Relaxed structures: Pt5Se6Te4

One point defect at a time was put into Pt5Se6Te4: Pt-on-Te antisite (site 1 of 2); Pt vacancy (next to 6 Te). The perfect cell has 30 atoms. Its lattice was held, and the atoms relaxed.

Pt5Se6Te4 (P-1), relaxed in r2SCAN+rVV10:
{"group": "P-1", "cell": {"a": 3.866, "b": 6.562, "c": 14.281, "alpha": 100.73, "beta": 90.0, "gamma": 107.13}, "sites": [["Pt", "1b", 0, 0, 0.5], ["Pt", "2i", 0.2016, 0.403, 0.095], ["Pt", "2i", 0.3962, 0.7927, 0.7123], ["Se", "2i", 0.0384, 0.0766, 0.1731], ["Se", "2i", 0.2327, 0.4654, 0.7937], ["Se", "2i", 0.3638, 0.728, 0.0165], ["Te", "2i", 0.1717, 0.3431, 0.4116], ["Te", "2i", 0.4312, 0.862, 0.3727]]}

A neutral Pt-on-Te antisite (site 1 of 2) in Pt5Se6Te4 (P-1), 30-atom cell, relaxed in r2SCAN+rVV10:
30
Lattice="6.2583 1.9329 -0.3913 0 7.7317 0 4.3554 -1.9329 13.7621" pbc="T T T"
Se 4.498 3.881 -0.098
Se 4.496 7.715 -0.103
Pt 2.326 3.866 1.176
Pt 2.333 7.731 1.18
Se 6.404 1.941 2.049
Se 6.399 5.794 2.049
Se 2.926 1.942 2.719
Se 2.934 5.791 2.711
Pt 6.987 3.871 3.639
Pt 6.996 7.73 3.621
Te 4.681 3.871 5.022
Te 4.691 7.73 5.005
Te 7.618 1.923 5.338
Te 7.585 5.815 5.346
Pt 5.329 1.907 6.732
Pt 5.278 5.826 6.744
Te 3.055 1.908 8.078
Te 2.9 5.815 8.13
Pt 6.047 -0.007 8.452
Te 5.937 3.879 8.46
Pt 3.686 -0.005 9.725
Pt 3.616 3.866 9.762
Se 7.684 1.873 10.556
Se 7.634 5.858 10.572
Se 4.221 1.922 11.315
Se 4.237 5.807 11.312
Pt 8.281 0.006 12.148
Pt 8.247 3.857 12.119
Se 6.097 -0.003 13.406
Se 6.086 3.868 13.395

A neutral Pt-on-Te antisite (site 1 of 2) in Pt5Se6Te4 (P-1), 30-atom cell, relaxed in rVV10:
30
Lattice="6.3167 1.9761 -0.4525 0 7.9042 0 4.2748 -1.9761 13.9739" pbc="T T T"
Se 4.559 3.963 -0.108
Se 4.556 7.892 -0.116
Pt 2.326 3.952 1.172
Pt 2.333 7.904 1.175
Se 6.405 1.982 2.003
Se 6.398 5.926 2
Se 2.936 5.92 2.746
Se 2.928 1.986 2.752
Pt 6.992 3.958 3.626
Pt 7.003 7.903 3.612
Te 4.661 7.902 5.048
Te 4.647 3.959 5.054
Te 7.637 1.971 5.359
Te 7.609 5.941 5.366
Pt 5.319 1.95 6.806
Pt 5.268 5.954 6.82
Te 3.016 1.947 8.204
Te 2.844 5.945 8.26
Pt 6.068 -0.01 8.567
Te 5.941 3.968 8.566
Pt 3.658 -0.007 9.886
Pt 3.585 3.952 9.92
Se 7.656 1.911 10.677
Se 7.608 5.996 10.685
Se 4.193 1.965 11.511
Se 4.21 5.935 11.509
Pt 8.259 0.006 12.308
Pt 8.23 3.943 12.279
Se 6.015 -0.002 13.575
Se 6.008 3.953 13.56

A neutral Pt vacancy (next to 6 Te) in Pt5Se6Te4 (P-1), 30-atom cell, relaxed in r2SCAN+rVV10:
{"group": "P-1", "cell": {"a": 6.562, "b": 7.732, "c": 14.564, "alpha": 97.63, "beta": 100.94, "gamma": 107.13}, "sites": [["Pt", "1f", 0.5, 0, 0.5], ["Pt", "2i", 0.0847, 0.5925, 0.2859], ["Pt", "2i", 0.0853, 0.0916, 0.2859], ["Pt", "2i", 0.3074, 0.803, 0.9057], ["Pt", "2i", 0.3076, 0.304, 0.905], ["Se", "2i", 0.0969, 0.3158, 0.1715], ["Se", "2i", 0.0999, 0.8186, 0.1721], ["Se", "2i", 0.2882, 0.5737, 0.0182], ["Se", "2i", 0.2901, 0.0764, 0.0155], ["Se", "2i", 0.3242, 0.5306, 0.7934], ["Se", "2i", 0.3268, 0.0323, 0.7913], ["Te", "2i", 0.0573, 0.3636, 0.4064], ["Te", "2i", 0.0742, 0.8712, 0.4101], ["Te", "2i", 0.4842, 0.7508, 0.6152], ["Te", "2i", 0.485, 0.2692, 0.6336]]}

A neutral Pt vacancy (next to 6 Te) in Pt5Se6Te4 (P-1), 30-atom cell, relaxed in rVV10:
{"group": "P-1", "cell": {"a": 6.634, "b": 7.904, "c": 14.746, "alpha": 97.7, "beta": 99.87, "gamma": 107.33}, "sites": [["Pt", "1f", 0.5, 0, 0.5], ["Pt", "2i", 0.0863, 0.5933, 0.2853], ["Pt", "2i", 0.0884, 0.0928, 0.2856], ["Pt", "2i", 0.3068, 0.803, 0.9059], ["Pt", "2i", 0.3068, 0.3037, 0.9054], ["Se", "2i", 0.1002, 0.3165, 0.1698], ["Se", "2i", 0.1032, 0.8196, 0.1705], ["Se", "2i", 0.2862, 0.5734, 0.02], ["Se", "2i", 0.2884, 0.0762, 0.017], ["Se", "2i", 0.3246, 0.5305, 0.7928], ["Se", "2i", 0.3276, 0.0325, 0.7899], ["Te", "2i", 0.0584, 0.3646, 0.4067], ["Te", "2i", 0.0732, 0.8717, 0.4103], ["Te", "2i", 0.478, 0.7525, 0.6174], ["Te", "2i", 0.4832, 0.2712, 0.6336]]}
